BaLaVO4 (Cmcm)

This crystal was derived from SrLaVO4 (I4mm) by rearranging the Sr and La atoms into a pattern of space group Cmmm, then relaxing it anew from a structure of space group Cmcm, then replacing Sr by Ba.

Our DFT code relaxed the cell in r2SCAN, with our DFT code's soft PAW datasets, plane waves to 500 eV, Gaussian smearing of 0.1 eV. A copy was also relaxed with PBEsol (our DFT code).

Computing times, on virtual CPUs of a shared AMD EPYC server
Method | k-points | One run
r2SCAN (our DFT code) | 6×6×6 | 95 s on 2 CPUs
r2SCAN (VASP) | 6×6×6 | not given
PBEsol (our DFT code) | 6×6×6 | 1.7 min on 1 CPU
r2SCAN (our DFT code, second run) | 6×6×6 | 2.1 min on 1 CPU
HSE06 (our DFT code) | 6×6×6 | 96 s on 12 CPUs
HSEsol (our DFT code) | 6×6×6 | 93 s on 12 CPUs
PBEsol+DMFT (w2dynamics) | 6×6×6 | not given
One run is the wall time to compute the 14-atom cell from scratch, at fixed geometry with those k-points, plus any analysis of its bands, orbitals and charges, which differs between methods. DMFT's k-points and times are for primitive cells, which can have fewer atoms, and one run covers its bands and all the iterations of its loop.

A machine-learned potential finds that this structure, once disturbed, distorts and gains at least 17 meV per atom. r2SCAN tends to overstate a metal's moments. r2SCAN often misses the gap of magnetic compounds like this one. The density of states is a broadened average over interpolated bands, and can be 20% or more from the value at the Fermi level itself. Bulk BaLaVO4 was computed with parallel spins. At its relaxed geometry under PBEsol, the lower of two antiparallel starts ends within 15 meV per magnetic atom, so the true order is left open. The k-mesh alone can make changes of about 3% in the density of states, so its trend here is hardly resolved.

The crystal is orthorhombic (Cmcm). Its primitive cell in extended XYZ format, in Å:
14
Lattice="2.7668 -6.49 0 2.7668 6.49 0 0 0 5.5592" pbc="T T T"
O 2.767 0.934 4.169
O 2.767 -0.934 1.39
O 2.767 5.242 4.169
O 2.767 -5.242 1.39
O 1.383 3.245 2.78
O 1.383 3.245 0
O 1.383 -3.245 2.78
O 1.383 -3.245 0
V 2.767 3.252 4.169
V 2.767 -3.252 1.39
Ba 2.767 -5.178 4.169
Ba 2.767 5.178 1.39
La 2.767 -1.465 4.169
La 2.767 1.465 1.39

Property | r2SCAN | PBEsol
Formation energy (eV/atom) | −3.138 | −2.905
Spin moment per atom (μB) | 0.29 | 0.26
Volume per atom (Å³) | 14.26 | 13.81
Density of states within 0.4 eV of E_F (states/eV per atom) | 0.25 | 0.35

It has no band gap in r2SCAN, and the states at the Fermi level are mainly V d. Dynamical mean-field theory (PBEsol+DMFT in w2dynamics; U = 5.8 eV and J = 0.64 eV on V d; a static U of 8 eV on O p; no 4f states) describes the paramagnet at 600 K. Such results depend on U and J, and some true Mott insulators stay metals. The paramagnet is a bad metal, in which d electrons of V scatter too strongly to form quasiparticles, so it has no mass enhancement. It has unscreened d moments of up to 1.9 μB.

At 0 K, the machine-learned potential MACE-MPA-0 finds it unstable, with imaginary vibration at the zone centre (down to 134i cm⁻¹).